Relaxed structures: PdAgZn2

Films of PdAgZn2 with (110) faces were cut to different thicknesses. Each has the bulk's composition, and bare surfaces. The in-plane lattice was held at the bulk's, and all atoms relaxed.

PdAgZn2 (P4/mmm), relaxed in PBEsol:
{"group": "P4/mmm", "cell": {"a": 2.881, "c": 6.985}, "sites": [["Ag", "1b", 0, 0, 0.5], ["Pd", "1a", 0, 0, 0], ["Zn", "2h", 0.5, 0.5, 0.2357]]}

The (110) surface of PdAgZn2 (P4/mmm), 4.0 Å film, relaxed in PBEsol:
8
Lattice="6.985 0 0 0 4.0746 0 0 0 15.0044" pbc="T T F"
Zn 1.631 0 6.485
Zn 5.354 0 6.485
Pd 0 2.037 6.526
Ag 3.492 2.037 6.468
Pd 0 0 8.479
Ag 3.492 0 8.537
Zn 1.631 2.037 8.519
Zn 5.354 2.037 8.519

The (110) surface of PdAgZn2 (P4/mmm), 6.0 Å film, relaxed in PBEsol:
12
Lattice="6.985 0 0 0 4.0746 0 0 0 17.0087" pbc="T T F"
Zn 1.612 0 6.44
Zn 5.373 0 6.44
Ag 3.492 2.037 6.51
Pd 0 2.037 6.556
Pd 0 0 8.504
Ag 3.492 0 8.504
Zn 1.659 2.037 8.504
Zn 5.326 2.037 8.504
Pd 0 2.037 10.453
Ag 3.492 2.037 10.499
Zn 1.612 0 10.569
Zn 5.373 0 10.569

The (110) surface of PdAgZn2 (P4/mmm), 8.0 Å film, relaxed in PBEsol:
16
Lattice="6.985 0 0 0 4.0746 0 0 0 19.0131" pbc="T T F"
Zn 1.62 0 6.462
Zn 5.365 0 6.462
Pd 0 2.037 6.535
Ag 3.492 2.037 6.477
Pd 0 0 8.546
Ag 3.492 0 8.519
Zn 1.659 2.037 8.461
Zn 5.326 2.037 8.461
Pd 0 2.037 10.467
Ag 3.492 2.037 10.494
Zn 1.659 0 10.552
Zn 5.326 0 10.552
Pd 0 0 12.479
Ag 3.492 0 12.536
Zn 1.62 2.037 12.551
Zn 5.365 2.037 12.551
